Computed properties of Sr6InAl (I4/mmm)

The starting structure is a calculated one from the Alexandria database (agm005825361).

Method
Structure relaxed by r2SCAN in our DFT code. Also run on that structure: the hybrid HSE06 (our DFT code). Relaxed separately: PBEsol (our DFT code) and the machine-learned potential PET-OMat-S.

Computing times, on virtual CPUs of a shared AMD EPYC server
Method | k-points | One run
r2SCAN (our DFT code) | 6×6×6 | 66 s on 1 CPU
r2SCAN (VASP) | 6×6×6 | not given
PBEsol (our DFT code) | 6×6×6 | 38 s on 1 CPU
r2SCAN (our DFT code, second run) | 6×6×6 | 63 s on 2 CPUs
TM (VASP) | 6×6×6 | not given
rMS-RPBEl (VASP) | 6×6×6 | not given
HSE06 (our DFT code) | 6×6×6 | 52 s on 8 CPUs
PET-OMat-S | n/a | under 1 s on 1 CPU
One run is the wall time to compute the 8-atom cell from scratch, at fixed geometry with those k-points, plus any analysis of its bands, orbitals and charges, which differs between methods.

HSE06 tends to make a metal's bands too wide and its moments too large, so a GGA is often nearer to measurement. The density of states is a broadened average over interpolated bands, and can be 20% or more from the value at the Fermi level itself.

Structure
The crystal is tetragonal (I4/mmm). Its primitive cell in fractional coordinates:
a, b, c = 5.798, 5.798, 11.249 Å; α, β, γ = 104.93°, 75.07°, 90°
Al 0.5 0.5 0
Sr 0.2502 0.7498 0.4995
Sr 0.7498 0.2502 0.5005
Sr 0.5917 0.9083 0.8165
Sr 0.4083 0.0917 0.1835
Sr 0.0917 0.4083 0.8165
Sr 0.9083 0.5917 0.1835
In 0 0 0

Properties
Property | Method and value
Formation energy (eV/atom) | r2SCAN gives −0.173, PBEsol gives −0.138, PET-OMat-S gives −0.134
Volume per atom (Å³) | r2SCAN gives 44.02, PBEsol gives 41.33, PET-OMat-S gives 43.67
Bulk modulus (GPa) | PBEsol gives 18, PET-OMat-S gives 16
Density of states at E_F (states/eV per atom) | r2SCAN gives 0.89, HSE06 gives 0.73, PBEsol gives 1.00
Shear modulus (GPa) | PBEsol gives 12, PET-OMat-S gives 9
Debye temperature from elasticity (K) | PBEsol gives 177, PET-OMat-S gives 156
Highest phonon at Γ (cm⁻¹) | PBEsol gives 163, PET-OMat-S gives 137

It has no band gap in r2SCAN. It has none in HSE06 either.

Stability
At 0 K, PBEsol finds no imaginary vibration at the zone centre.